Relaxed structures: ZrW2TiC4

In ZrW2TiC4, every Ti atom was replaced by Al, Nb or Hf. Each began in the structure of ZrW2TiC4, and the atoms and the lattice relaxed within its symmetry.

ZrW2TiC4 (C2/m), relaxed in BLYP (SIESTA):
{"group": "C2/m", "cell": {"a": 10.577, "b": 3.16, "c": 5.559, "beta": 99.6}, "sites": [["C", "4i", 0.1241, 0, 0.3832], ["C", "4i", 0.134, 0.5, 0.8677], ["Ti", "2d", 0, 0.5, 0.5], ["W", "4i", 0.248, 0, 0.7307], ["Zr", "2a", 0, 0, 0]]}

ZrW2AlC4 (C2/m), relaxed in PBEsol (VASP):
{"group": "C2/m", "cell": {"a": 10.583, "b": 3.071, "c": 5.278, "beta": 99.16}, "sites": [["Al", "2d", 0, 0.5, 0.5], ["C", "4i", 0.1255, 0, 0.3899], ["C", "4i", 0.1313, 0.5, 0.8624], ["W", "4i", 0.2475, 0.5, 0.2514], ["Zr", "2a", 0, 0, 0]]}

ZrW2AlC4 (C2/m), relaxed in BLYP (SIESTA):
{"group": "C2/m", "cell": {"a": 10.789, "b": 3.139, "c": 5.408, "beta": 99.24}, "sites": [["Al", "2d", 0, 0.5, 0.5], ["C", "4i", 0.1255, 0, 0.3898], ["C", "4i", 0.1313, 0.5, 0.863], ["W", "4i", 0.2491, 0.5, 0.2534], ["Zr", "2a", 0, 0, 0]]}

ZrW2NbC4 (C2/m), relaxed in BLYP (SIESTA):
{"group": "C2/m", "cell": {"a": 10.598, "b": 3.198, "c": 5.617, "beta": 99.43}, "sites": [["C", "4i", 0.1247, 0, 0.3762], ["C", "4i", 0.1357, 0.5, 0.8721], ["Nb", "2d", 0, 0.5, 0.5], ["W", "4i", 0.2481, 0, 0.7246], ["Zr", "2a", 0, 0, 0]]}

ZrW2HfC4 (C2/m), relaxed in BLYP (SIESTA):
{"group": "C2/m", "cell": {"a": 10.738, "b": 3.228, "c": 5.595, "beta": 100.0}, "sites": [["C", "4i", 0.1312, 0, 0.3796], ["C", "4i", 0.1333, 0.5, 0.875], ["Hf", "2d", 0, 0.5, 0.5], ["W", "4i", 0.2498, 0.5, 0.2522], ["Zr", "2a", 0, 0, 0]]}

ZrW2HfC4 (C2/m), held on the lattice of ZrW2TiC4, relaxed in r2SCAN (VASP):
{"group": "C2/m", "cell": {"a": 10.424, "b": 3.112, "c": 5.469, "beta": 99.68}, "sites": [["C", "4i", 0.1307, 0, 0.3794], ["C", "4i", 0.1334, 0.5, 0.8749], ["Hf", "2d", 0, 0.5, 0.5], ["W", "4i", 0.2498, 0.5, 0.2533], ["Zr", "2a", 0, 0, 0]]}

ZrW2HfC4 (C2/m), held on the lattice of ZrW2TiC4, relaxed in PBEsol (VASP):
{"group": "C2/m", "cell": {"a": 10.354, "b": 3.095, "c": 5.425, "beta": 99.8}, "sites": [["C", "4i", 0.1311, 0, 0.3793], ["C", "4i", 0.1332, 0.5, 0.8754], ["Hf", "2d", 0, 0.5, 0.5], ["W", "4i", 0.2496, 0.5, 0.2519], ["Zr", "2a", 0, 0, 0]]}

ZrW2HfC4 (C2/m), held on the lattice of ZrW2TiC4, relaxed in BLYP (SIESTA):
{"group": "C2/m", "cell": {"a": 10.577, "b": 3.16, "c": 5.559, "beta": 99.61}, "sites": [["C", "4i", 0.1305, 0, 0.3789], ["C", "4i", 0.1334, 0.5, 0.8754], ["Hf", "2d", 0, 0.5, 0.5], ["W", "4i", 0.2499, 0.5, 0.2543], ["Zr", "2a", 0, 0, 0]]}
